Relaxed structures: MgZr6Bi2

One point defect at a time was put into MgZr6Bi2: Mg-on-Zr antisite (12-fold site); Bi vacancy; Mg interstitial. The perfect cell has 27 atoms. Its lattice was held, and the atoms relaxed.

MgZr6Bi2 (P31m), relaxed in r2SCAN:
{"group": "P31m", "cell": {"a": 7.824, "c": 3.994}, "sites": [["Bi", "2b", "1/3", "2/3", 0.4998], ["Mg", "1a", 0, 0, 0.0001], ["Zr", "3c", 0, 0.2451, 0.5001], ["Zr", "3c", 0, 0.5971, 0]]}

MgZr6Bi2 (P31m), relaxed in PBEsol:
{"group": "P31m", "cell": {"a": 7.784, "c": 3.907}, "sites": [["Bi", "2b", "1/3", "2/3", 0.4999], ["Mg", "1a", 0, 0, 0.0001], ["Zr", "3c", 0, 0.2479, 0.5001], ["Zr", "3c", 0, 0.597, 0]]}

A neutral Mg-on-Zr antisite (12-fold site) in MgZr6Bi2 (P31m), 27-atom cell, relaxed in r2SCAN:
27
Lattice="3.9121 6.776 -3.9942 3.9121 -6.776 -3.9942 -7.8243 0 -3.9942" pbc="T T T"
Zr -1.87 0 -9.984
Zr -1.545 -2.715 -8.018
Mg 0.074 0 -7.982
Zr 3.117 0 -7.959
Zr -1.545 2.715 -8.018
Zr -2.971 -5.164 -6.092
Zr -2.971 5.164 -6.092
Bi -0.018 -4.515 -5.997
Bi -3.838 -2.279 -5.998
Bi 3.904 -2.231 -5.982
Zr -1.882 0 -5.999
Bi 3.904 2.231 -5.982
Bi -3.838 2.279 -5.998
Bi -0.018 4.515 -5.997
Zr 0.938 -1.629 -5.886
Zr 0.938 1.629 -5.886
Zr -4.698 0 -4.057
Zr 2.333 -4.018 -3.978
Zr -1.566 -2.781 -3.972
Zr 3.131 0 -3.963
Zr -1.566 2.781 -3.972
Zr 2.333 4.018 -3.978
Mg -0.138 0 -3.842
Zr 1.071 -1.74 -2.009
Mg -2.075 0 -1.979
Zr 1.071 1.74 -2.009
Mg -0.103 0 -0.164

A neutral Mg-on-Zr antisite (12-fold site) in MgZr6Bi2 (P31m), 27-atom cell, relaxed in PBEsol:
27
Lattice="3.8919 6.741 -3.9066 3.8919 -6.741 -3.9066 -7.7838 0 -3.9066" pbc="T T T"
Zr -1.874 0 -9.757
Zr -1.535 -2.695 -7.843
Mg 0.084 0 -7.8
Zr 3.099 0 -7.787
Zr -1.535 2.695 -7.843
Zr -2.951 -5.131 -5.977
Zr -2.951 5.131 -5.977
Bi -0.028 -4.488 -5.869
Bi -3.81 -2.271 -5.861
Bi 3.885 -2.207 -5.85
Zr -1.883 0 -5.856
Bi 3.885 2.207 -5.85
Bi -3.81 2.271 -5.861
Bi -0.028 4.488 -5.869
Zr 0.939 -1.646 -5.743
Zr 0.939 1.646 -5.743
Zr -4.681 0 -3.978
Zr 2.32 -3.996 -3.893
Zr -1.551 -2.774 -3.882
Zr 3.121 0 -3.863
Zr -1.551 2.774 -3.882
Zr 2.32 3.996 -3.893
Mg -0.118 0 -3.735
Zr 1.08 -1.767 -1.957
Mg -2.105 0 -1.969
Zr 1.08 1.767 -1.957
Mg -0.127 0 -0.193

A neutral Bi vacancy in MgZr6Bi2 (P31m), 27-atom cell, relaxed in r2SCAN:
{"group": "R3", "cell": {"a": 13.552, "c": 11.983}, "sites": [["Bi", "3a", 0, 0, 0.1694], ["Bi", "3a", 0, 0, 0.4919], ["Bi", "9b", 0.0115, 0.3395, 0.4995], ["Mg", "9b", 0.0105, 0.6519, 0.3324], ["Zr", "9b", 0.0526, 0.1895, 0.658], ["Zr", "9b", 0.0629, 0.1998, 0.0119], ["Zr", "9b", 0.0677, 0.2045, 0.3302], ["Zr", "9b", 0.1628, 0.7499, 0.8492], ["Zr", "9b", 0.1663, 0.7541, 0.1535], ["Zr", "9b", 0.1908, 0.135, 0.8337]]}

A neutral Bi vacancy in MgZr6Bi2 (P31m), 27-atom cell, relaxed in PBEsol:
{"group": "R3", "cell": {"a": 13.482, "c": 11.72}, "sites": [["Bi", "3a", 0, 0, 0.1683], ["Bi", "3a", 0, 0, 0.4897], ["Bi", "9b", 0.0139, 0.3406, 0.4998], ["Mg", "9b", 0.0141, 0.6513, 0.3322], ["Zr", "9b", 0.0502, 0.1862, 0.6586], ["Zr", "9b", 0.0623, 0.2004, 0.013], ["Zr", "9b", 0.068, 0.205, 0.3287], ["Zr", "9b", 0.1643, 0.7506, 0.8523], ["Zr", "9b", 0.1685, 0.7557, 0.1489], ["Zr", "9b", 0.1838, 0.1303, 0.8361]]}

A neutral Mg interstitial in MgZr6Bi2 (P31m), 27-atom cell, relaxed in r2SCAN:
28
Lattice="3.9121 6.776 -3.9942 3.9121 -6.776 -3.9942 -7.8243 0 -3.9942" pbc="T T T"
Mg -0.351 0 -8.319
Zr 3.271 0 -8.21
Zr -1.616 -2.75 -7.998
Zr -1.616 2.75 -7.998
Mg 7.129 0 -7.721
Zr 1.027 -1.56 -6.492
Zr 1.027 1.56 -6.492
Zr -2.861 -5.113 -6.126
Zr -2.861 5.113 -6.126
Bi 0.108 -4.417 -6.01
Bi 3.827 -2.483 -5.985
Bi -3.942 -2.214 -6.026
Bi -3.942 2.214 -6.026
Bi 3.827 2.483 -5.985
Bi 0.108 4.417 -6.01
Zr 5.319 0 -5.909
Zr -1.721 0 -5.824
Zr -1.713 -2.876 -4.139
Zr -1.713 2.876 -4.139
Zr 3.214 0 -4.003
Zr 2.239 -3.957 -3.902
Mg 0.512 -1.274 -3.882
Zr -4.401 0 -3.918
Mg 0.512 1.274 -3.882
Zr 2.239 3.957 -3.902
Zr -1.839 0 -2.25
Zr 1.02 -1.567 -1.254
Zr 1.02 1.567 -1.254

A neutral Mg interstitial in MgZr6Bi2 (P31m), 27-atom cell, relaxed in PBEsol:
28
Lattice="3.8919 6.741 -3.9066 3.8919 -6.741 -3.9066 -7.7838 0 -3.9066" pbc="T T T"
Mg -0.528 0 -8.201
Zr 3.266 0 -8.117
Zr -1.596 -2.756 -7.83
Zr -1.596 2.756 -7.83
Mg 7.093 0 -7.487
Zr 1.037 -1.532 -6.439
Zr 1.037 1.532 -6.439
Zr -2.809 -5.096 -5.951
Zr -2.809 5.096 -5.951
Bi 0.134 -4.364 -5.879
Bi -3.909 -2.214 -5.901
Zr 5.102 0 -5.876
Bi -3.909 2.214 -5.901
Bi 0.134 4.364 -5.879
Bi 3.778 -2.526 -5.822
Bi 3.778 2.526 -5.822
Zr -1.715 0 -5.66
Zr -1.7 -2.857 -4.06
Zr -1.7 2.857 -4.06
Zr 3.199 0 -3.872
Zr 2.216 -3.957 -3.771
Mg 0.544 -1.293 -3.805
Zr -4.309 0 -3.824
Mg 0.544 1.293 -3.805
Zr 2.216 3.957 -3.771
Zr -1.819 0 -2.2
Zr 1.051 -1.541 -1.171
Zr 1.051 1.541 -1.171
